Relaxed structures: Sb

One point defect at a time was put into pure Sb: Sb vacancy; C interstitial; H interstitial. The perfect cell has 32 atoms. Its lattice was held, and the atoms relaxed.

A neutral C interstitial in Sb (R-3m), 32-atom cell, relaxed in PBEsol (VASP):
{"group": "R3m", "cell": {"a": 17.308, "c": 11.055}, "sites": [["C", "3a", 0, 0, 0.3573], ["Sb", "3a", 0, 0, 0.1657], ["Sb", "3a", 0, 0, 0.7626], ["Sb", "9b", 0.0017, 0.5009, 0.765], ["Sb", "9b", 0.0072, 0.5036, 0.2301], ["Sb", "9b", 0.0715, 0.143, 0.421], ["Sb", "9b", 0.0837, 0.1673, 0.9026], ["Sb", "9b", 0.1708, 0.0854, 0.5765], ["Sb", "9b", 0.1852, 0.0926, 0.079], ["Sb", "18c", 0.0827, 0.4153, 0.4325], ["Sb", "18c", 0.0853, 0.418, 0.9055]]}
